Computed properties of K2PtTeSe (C2/m)

K2PtTeSe was derived from K2PtTe2 (Immm) by replacing 50% of the Te by Se in an ordered pattern.

How was it computed?
The geometry is from HSE06 (VASP, 450 eV cutoff) under symmetry constraints. Values from r2SCAN (VASP) and the machine-learned potential PET-OMAD-S follow a separate relaxation.

Computing times, on virtual CPUs of a shared Intel Xeon server
Method | k-points | One run
HSE06 (VASP) | 3×3×3 | not given
r2SCAN (VASP) | 4×4×4 | not given
MS2 (GPAW) | 4×4×4 | 4.3 min on 6 CPUs
MS-PBEl (VASP) | 4×4×4 | not given
PBE0 (VASP) | 2×2×2 | not given
PET-OMAD-S | n/a | under 1 s on 1 CPU
One run is the wall time to compute the 10-atom cell from scratch, at fixed geometry with those k-points, plus any analysis of its bands, orbitals and charges, which differs between methods. Semilocal runs correct the energies, forces and stresses of HSE06 (VASP) for a coarse k-mesh, and a single run's time leaves them out.

Spin-orbit coupling is left out of the properties listed below, though the crystal holds Pt and Te. The HSE06 k-mesh is coarse, which can put its gap about 0.05 eV off.

Where are the atoms?
{"space_group": "C2/m (No. 12)", "abc_angstrom": [8.701, 10.116, 7.735], "angles": [90, 116.95, 90], "sites": [["K", "8j", 0.4936, 0.2035, 0.2382], ["Se", "4i", 0.7957, 0, 0.1462], ["Te", "4i", 0.2295, 0, 0.3673], ["Pt", "2a", 0, 0, 0], ["Pt", "2c", 0, 0, 0.5]]}

What does the calculation predict?
Property | Method and value
Band gap (eV) | HSE06 gives 1.72, r2SCAN gives 1.03
Formation energy (eV/atom) | HSE06 gives −1.003, r2SCAN gives −1.003, PET-OMAD-S gives −0.811
Volume per atom (Å³) | HSE06 gives 30.34, r2SCAN gives 29.98, PET-OMAD-S gives 29.21
Bulk modulus (GPa) | PET-OMAD-S gives 26

In HSE06 the gap is indirect. PBE0 typically makes a semiconductor's gap 0.5 eV too wide. The hybrid PBE0 in the program VASP disagrees on the band gap, giving 2.39 eV.

What is known of its stability?
At 0 K, PET-OMAD-S finds no imaginary vibration in a supercell of 80 atoms. Its HSE06 energy of mixing from K2PtTe2 and K2PtSe2 in the Immm structure is +16 meV/atom.